Relaxed structures: Si3Ge2Sn

In Si3Ge2Sn, one Ge atom in 12 (next to 1 Ge, 1 Si and 2 Sn) was replaced by N, P or As. All runs used one cell of 36 atoms, in which the atoms and the lattice relaxed.

Si3Ge2Sn (Cm), relaxed in r2SCAN:
{"group": "Cm", "cell": {"a": 13.365, "b": 4.017, "c": 5.711, "beta": 115.25}, "sites": [["Ge", "2a", 0.1643, 0, 0.3842], ["Ge", "2a", 0.3384, 0, 0.3357], ["Si", "2a", 0.3449, 0.5, 0.1039], ["Si", "2a", 0.4905, 0, 0.7598], ["Si", "2a", 0.4957, 0.5, 0.9935], ["Sn", "2a", 0.1663, 0.5, 0.673]]}

N substituting for Ge (next to 1 Ge, 1 Si and 2 Sn) in Si3Ge2Sn (Cm), 1 in 12, relaxed in r2SCAN:
36
Lattice="6.5896 -5.9515 -0.0167 6.5896 5.9515 -0.0167 -4.8182 0 10.2801" pbc="T T T"
Si 5.956 0 1.131
Si 5.902 -3.972 1.151
Si 5.902 3.972 1.151
Ge 3.588 -3.958 1.77
Ge 3.643 0 1.757
Ge 3.588 3.958 1.77
Si 3.073 -1.946 3.036
Si 3.073 1.946 3.036
Si 9.876 0 3.065
Sn 7.291 0 3.372
Sn 0.495 -1.752 3.513
Sn 0.495 1.752 3.513
Ge 6.494 -2.026 4.826
Ge 6.494 2.026 4.826
N -0.187 0 4.914
Si 4.129 -1.976 5.119
Si -2.037 0 5.114
Si 4.129 1.976 5.119
Si 3.634 -4.017 6.222
Si 3.401 0 6.208
Si 3.634 4.017 6.222
Ge 1.011 0 6.662
Ge 1.292 -4.003 6.847
Ge 1.292 4.003 6.847
Si 0.735 -1.988 8.073
Si 7.283 0 8.098
Si 0.735 1.988 8.073
Sn 4.793 -3.94 8.519
Sn 4.708 0 8.462
Sn 4.793 3.94 8.519
Ge 4.055 -1.967 9.986
Ge -2.521 0 9.991
Ge 4.055 1.967 9.986
Si 1.705 -1.975 10.238
Si 8.264 0 10.233
Si 1.705 1.975 10.238

N substituting for Ge (next to 1 Ge, 1 Si and 2 Sn) in Si3Ge2Sn (Cm), 1 in 12, relaxed in PBEsol:
36
Lattice="6.5698 -5.9367 -0.0165 6.5698 5.9367 -0.0165 -4.8034 0 10.265" pbc="T T T"
Si 5.882 -3.958 1.15
Si 5.94 0 1.13
Si 5.882 3.958 1.15
Ge 3.571 -3.946 1.773
Ge 3.63 0 1.76
Ge 3.571 3.946 1.773
Si 3.056 -1.941 3.037
Si 3.056 1.941 3.037
Si 9.864 0 3.068
Sn 7.282 0 3.36
Sn 0.486 -1.747 3.51
Sn 0.486 1.747 3.51
Ge 6.475 -2.016 4.822
Ge 6.475 2.016 4.822
N -0.17 0 4.905
Si 4.113 -1.97 5.115
Si -2.015 0 5.108
Si 4.113 1.97 5.115
Si 3.631 -4.013 6.208
Si 3.379 0 6.193
Si 3.631 4.013 6.208
Ge 0.998 0 6.644
Ge 1.296 -3.998 6.838
Ge 1.296 3.998 6.838
Si 0.741 -1.982 8.056
Si 7.257 0 8.09
Si 0.741 1.982 8.056
Sn 4.687 0 8.439
Sn 4.783 -3.927 8.503
Sn 4.783 3.927 8.503
Ge 4.041 -1.96 9.972
Ge -2.515 0 9.977
Ge 4.041 1.96 9.972
Si 1.694 -1.97 10.221
Si 8.23 0 10.223
Si 1.694 1.97 10.221

N substituting for Ge (next to 1 Ge, 1 Si and 2 Sn) in Si3Ge2Sn (Cm), 1 in 12, relaxed in HSE06:
36
Lattice="6.5857 -5.9519 -0.0205 6.5857 5.9519 -0.0205 -4.8213 0 10.2754" pbc="T T T"
Si 5.901 -3.974 1.15
Si 5.957 0 1.132
Si 5.901 3.974 1.15
Ge 3.587 -3.958 1.768
Ge 3.639 0 1.753
Ge 3.587 3.958 1.768
Si 3.064 -1.945 3.033
Si 3.064 1.945 3.033
Si 9.872 0 3.058
Sn 7.29 0 3.365
Sn 0.491 -1.752 3.517
Sn 0.491 1.752 3.517
Ge 6.485 -2.025 4.817
Ge 6.485 2.025 4.817
N -0.181 0 4.91
Si 4.119 -1.975 5.113
Si -2.028 0 5.113
Si 4.119 1.975 5.113
Si 3.634 -4.018 6.215
Si 3.391 0 6.2
Si 3.634 4.018 6.215
Ge 0.998 0 6.645
Ge 1.29 -4.004 6.844
Ge 1.29 4.004 6.844
Si 0.727 -1.987 8.064
Si 7.267 0 8.091
Si 0.727 1.987 8.064
Sn 4.787 -3.938 8.507
Sn 4.695 0 8.451
Sn 4.787 3.938 8.507
Ge 4.046 -1.967 9.973
Ge -2.524 0 9.975
Ge 4.046 1.967 9.973
Si 1.695 -1.974 10.23
Si 8.254 0 10.223
Si 1.695 1.974 10.23

P substituting for Ge (next to 1 Ge, 1 Si and 2 Sn) in Si3Ge2Sn (Cm), 1 in 12, relaxed in r2SCAN:
36
Lattice="6.6566 -6.0055 -0.0123 6.6566 6.0055 -0.0123 -4.8601 0 10.3388" pbc="T T T"
Si 5.97 -4.009 1.122
Si 6.002 0 1.13
Si 5.97 4.009 1.122
Ge 3.653 -3.996 1.758
Ge 3.679 0 1.752
Ge 3.653 3.996 1.758
Si 3.168 -1.984 3.029
Si 9.863 0 3.01
Si 3.168 1.984 3.029
Sn 7.251 -4.003 3.393
Sn 7.295 0 3.39
Sn 7.251 4.003 3.393
Ge 6.546 -1.999 4.888
P -0.107 0 4.881
Ge 6.546 1.999 4.888
Si 4.168 -2 5.15
Si -2.422 0 5.152
Si 4.168 2 5.15
Si 3.598 -4.007 6.295
Si 3.55 0 6.28
Si 3.598 4.007 6.295
Ge 1.269 -4.022 6.924
Ge 1.227 0 6.918
Ge 1.269 4.022 6.924
Si 0.738 -2.021 8.179
Si 7.381 0 8.177
Si 0.738 2.021 8.179
Sn 4.841 -3.999 8.567
Sn 4.813 0 8.553
Sn 4.841 3.999 8.567
Ge 4.109 -1.999 10.037
Ge 4.109 1.999 10.037
Ge -2.544 0 10.051
Si 1.738 -1.997 10.316
Si 8.383 0 10.304
Si 1.738 1.997 10.316

P substituting for Ge (next to 1 Ge, 1 Si and 2 Sn) in Si3Ge2Sn (Cm), 1 in 12, relaxed in PBEsol:
36
Lattice="6.6405 -5.9956 -0.0133 6.6405 5.9956 -0.0133 -4.8499 0 10.3188" pbc="T T T"
Si 5.955 -4.001 1.117
Si 5.989 0 1.126
Si 5.955 4.001 1.117
Ge 3.642 -3.988 1.757
Ge 3.671 0 1.75
Ge 3.642 3.988 1.757
Si 3.159 -1.98 3.024
Si 9.844 0 3.004
Si 3.159 1.98 3.024
Sn 7.231 -3.995 3.385
Sn 7.282 0 3.379
Sn 7.231 3.995 3.385
Ge 6.529 -1.992 4.88
P -0.104 0 4.869
Ge 6.529 1.992 4.88
Si 4.154 -1.996 5.141
Si -2.411 0 5.144
Si 4.154 1.996 5.141
Si 3.593 -4.001 6.28
Si 3.538 0 6.263
Si 3.593 4.001 6.28
Ge 1.269 -4.018 6.912
Ge 1.219 0 6.901
Ge 1.269 4.018 6.912
Si 0.737 -2.019 8.161
Si 7.36 0 8.162
Si 0.737 2.019 8.161
Sn 4.83 -3.991 8.547
Sn 4.798 0 8.53
Sn 4.83 3.991 8.547
Ge 4.096 -1.995 10.016
Ge -2.541 0 10.031
Ge 4.096 1.995 10.016
Si 1.729 -1.993 10.296
Si 8.357 0 10.285
Si 1.729 1.993 10.296

As substituting for Ge (next to 1 Ge, 1 Si and 2 Sn) in Si3Ge2Sn (Cm), 1 in 12, relaxed in r2SCAN:
36
Lattice="6.6744 -6.0173 -0.0109 6.6744 6.0173 -0.0109 -4.8709 0 10.3586" pbc="T T T"
Si 5.992 -4.017 1.116
Si 6.012 0 1.132
Si 5.992 4.017 1.116
Ge 3.672 -4.007 1.759
Ge 3.687 0 1.754
Ge 3.672 4.007 1.759
Si 3.19 -1.994 3.029
Si 9.864 0 3.008
Si 3.19 1.994 3.029
Sn 7.294 -3.964 3.365
Sn 7.297 0 3.397
Sn 7.294 3.964 3.365
Ge 6.562 -2.001 4.899
As -0.101 0 4.891
Ge 6.562 2.001 4.899
Si 10.836 0 5.146
Si 4.179 -2.007 5.161
Si 4.179 2.007 5.161
Si 3.588 -4.008 6.316
Si 3.584 0 6.304
Si 3.588 4.008 6.316
Ge 1.261 -4.022 6.943
Ge 1.261 4.022 6.943
Ge 1.281 0 6.991
Si 0.74 -2.024 8.21
Si 7.411 0 8.197
Si 0.74 2.024 8.21
Sn 4.853 -4.011 8.583
Sn 4.845 0 8.58
Sn 4.853 4.011 8.583
Ge 4.125 -2.006 10.057
Ge -2.547 0 10.07
Ge 4.125 2.006 10.057
Si 1.746 -2.002 10.341
Si 8.417 0 10.323
Si 1.746 2.002 10.341

As substituting for Ge (next to 1 Ge, 1 Si and 2 Sn) in Si3Ge2Sn (Cm), 1 in 12, relaxed in PBEsol:
36
Lattice="6.6586 -6.0077 -0.0123 6.6586 6.0077 -0.0123 -4.8616 0 10.3384" pbc="T T T"
Si 5.977 -4.01 1.11
Si 5.999 0 1.128
Si 5.977 4.01 1.11
Ge 3.662 -4 1.756
Ge 3.679 0 1.752
Ge 3.662 4 1.756
Si 3.182 -1.991 3.022
Si 9.843 0 3.001
Si 3.182 1.991 3.022
Sn 7.276 -3.954 3.355
Sn 7.282 0 3.386
Sn 7.276 3.954 3.355
Ge 6.544 -1.995 4.89
As -0.099 0 4.878
Ge 6.544 1.995 4.89
Si 10.812 0 5.136
Si 4.165 -2.004 5.151
Si 4.165 2.004 5.151
Si 3.581 -4.002 6.3
Si 3.574 0 6.286
Si 3.581 4.002 6.3
Ge 1.26 -4.017 6.932
Ge 1.26 4.017 6.932
Ge 1.274 0 6.976
Si 0.737 -2.022 8.192
Si 7.392 0 8.18
Si 0.737 2.022 8.192
Sn 4.841 -4.003 8.562
Sn 4.831 0 8.557
Sn 4.841 4.003 8.562
Ge 4.111 -2.002 10.035
Ge -2.544 0 10.05
Ge 4.111 2.002 10.035
Si 1.737 -1.999 10.321
Si 8.393 0 10.303
Si 1.737 1.999 10.321
